Relaxed structures: In2Ga4P3As3

In In2Ga4P3As3, a fraction x of the In atoms was replaced by Al. Every composition used one cell of 12 atoms with 2 of these sites, and the atoms and the lattice relaxed.

In2Ga4P3As3 (P1), relaxed in PBE (CP2K):
12
Lattice="-0.0004 -2.3475 6.6772 -0.0003 -7.0823 -0.0141 6.1444 -3.5409 -0.0073" pbc="T T T"
As 4.219 -7.012 2.448
As 2.026 -3.639 2.444
As 6.027 -10.577 2.577
In 2.084 -8.257 3.366
Ga 0.002 -4.718 3.388
Ga 4.041 -4.712 3.387
P 0.019 -4.815 5.791
P 3.975 -4.648 5.8
P 2.165 -8.207 5.924
Ga 4.141 -9.426 6.606
Ga 2.047 -5.894 6.613
In 6.117 -5.889 6.626

AlInGa4P3As3 (P1), relaxed in r2SCAN (our DFT code):
12
Lattice="-0.0008 -2.2944 6.5101 -0.0009 -6.8976 -0.0051 5.9758 -3.4481 -0.003" pbc="T T T"
As 5.856 -10.285 2.393
As 4.096 -6.836 2.405
As 1.989 -3.553 2.399
In 1.988 -8.037 3.292
Ga 0.007 -4.598 3.304
Ga 3.973 -4.591 3.304
P 0.013 -4.593 5.684
P 3.972 -4.591 5.684
P 1.994 -8.058 5.818
Ga 4.016 -9.193 6.46
Ga 1.993 -5.752 6.462
Al 5.948 -5.743 6.459

AlInGa4P3As3 (P1), relaxed in PBE (CP2K):
12
Lattice="-0.0015 -2.3258 6.6046 0.0002 -6.9915 -0.005 6.0531 -3.496 -0.0039" pbc="T T T"
As 5.93 -10.398 2.42
As 4.139 -6.935 2.436
As 2.015 -3.596 2.437
In 1.997 -8.14 3.335
Ga 4.034 -4.661 3.339
Ga 0.002 -4.631 3.383
P 4.03 -4.67 5.756
P 0.018 -4.646 5.784
P 2.017 -8.186 5.892
Al 6.025 -5.817 6.548
Ga 4.082 -9.333 6.551
Ga 2.018 -5.857 6.556

Al2Ga4P3As3 (P1), relaxed in PBE (CP2K):
12
Lattice="0.0006 -2.3014 6.5144 0.0005 -6.902 0.0008 5.9763 -3.4515 0.0008" pbc="T T T"
As 0.009 -6.917 2.423
As 3.976 -6.917 2.447
As 1.994 -3.442 2.449
Al 1.989 -8.052 3.324
Ga 0.004 -4.615 3.298
Ga 3.985 -4.611 3.301
P 1.986 -8.049 5.706
P 0 -4.591 5.697
P 3.991 -4.6 5.7
Ga 3.988 -9.195 6.474
Ga 1.99 -5.741 6.476
Al 5.975 -5.75 6.456
